Relaxed structures: TaNbP2

One point defect at a time was put into TaNbP2: P vacancy (site 2 of 6); Nb vacancy (site 2 of 3). The perfect cell has 36 atoms. Its lattice was held, and the atoms relaxed.

TaNbP2 (Cm), relaxed in PBEsol (VASP):
{"group": "Cm", "cell": {"a": 11.771, "b": 3.309, "c": 9.956, "beta": 106.37}, "sites": [["Nb", "2a", 0.0001, 0.5, 0.8332], ["Nb", "2a", 0.2498, 0.5, 0.75], ["Nb", "2a", 0.2499, 0.5, 0.4164], ["P", "2a", 0.0823, 0, 0.6942], ["P", "2a", 0.0825, 0, 0.3609], ["P", "2a", 0.083, 0, 0.0274], ["P", "2a", 0.3324, 0, 0.611], ["P", "2a", 0.3327, 0, 0.9441], ["P", "2a", 0.3329, 0, 0.2776], ["Ta", "2a", 0.0001, 0.5, 0.1666], ["Ta", "2a", 0.2503, 0.5, 0.0837], ["Ta", "2a", 0.4997, 0, 0.5001]]}

A neutral P vacancy (site 2 of 6) in TaNbP2 (Cm), 36-atom cell, relaxed in PBEsol (VASP):
35
Lattice="5.8854 -4.9641 -0.011 5.8854 4.9641 -0.011 -2.7885 0 9.5572" pbc="T T T"
P 6.801 -1.655 0.276
P 0.911 0.006 0.262
P 6.797 1.649 0.251
Ta 2.709 -1.655 0.809
Ta 8.602 0.005 0.79
Ta 2.717 1.65 0.801
Ta 5.413 -3.312 1.585
Ta 5.413 0.003 1.585
Ta 5.431 3.309 1.575
P 9.026 1.622 2.639
P 3.14 0.032 2.65
P 5.875 -1.655 3.426
P -0.064 -0.029 3.439
P 5.821 1.684 3.428
Nb 1.782 -1.655 3.963
Nb 7.659 0.012 3.963
Nb 1.774 1.642 3.974
Ta 4.493 -3.31 4.769
Ta 4.493 0.001 4.769
Ta 4.494 3.309 4.768
P 8.104 -1.655 5.781
P 2.205 0.004 5.819
P 8.09 1.651 5.808
P 4.918 -1.655 6.623
P -0.96 -0.005 6.629
P 4.925 1.66 6.618
Nb 0.852 -1.655 7.162
Nb 6.741 -0.007 7.153
Nb 0.855 1.662 7.165
Nb 3.555 3.309 7.95
Nb 3.564 -3.307 7.953
Nb 3.564 -0.003 7.953
P 7.163 -1.655 9.034
P 1.275 0.001 9.02
P 7.161 1.654 9.009

A neutral Nb vacancy (site 2 of 3) in TaNbP2 (Cm), 36-atom cell, spin-polarized, relaxed in PBEsol (VASP):
35
Lattice="5.8854 -4.9641 -0.011 5.8854 4.9641 -0.011 -2.7885 0 9.5572" pbc="T T T"
P 0.879 0.005 0.22
P 6.765 1.649 0.209
P 6.798 -1.655 0.265
Ta 2.668 -1.655 0.834
Ta 8.601 -0.007 0.768
Ta 2.716 1.662 0.779
Ta 5.423 -3.313 1.57
Ta 5.423 0.004 1.57
Ta 5.439 3.309 1.579
P 3.145 0.019 2.647
P 9.03 1.636 2.636
P 3.163 3.309 2.641
P 5.844 -1.655 3.438
P -0.014 0.012 3.45
P 5.872 1.642 3.439
Nb 1.789 -1.655 3.967
Nb 7.671 -0.024 3.978
Nb 1.786 1.679 3.989
Ta 4.492 -3.32 4.783
Ta 4.492 0.011 4.783
Ta 4.503 3.309 4.765
P 2.203 0.013 5.844
P 8.088 1.641 5.833
P 2.294 3.309 5.871
P 4.939 -1.655 6.617
P -1.03 -0.012 6.669
P 4.856 1.666 6.658
Nb 0.816 -1.655 7.106
Nb 6.72 0.006 7.143
Nb 0.834 1.648 7.154
Nb 3.564 -3.283 7.953
Nb 3.564 -0.027 7.953
P 1.266 -0.025 8.995
P 7.151 1.679 8.984
P 1.363 3.309 9.023
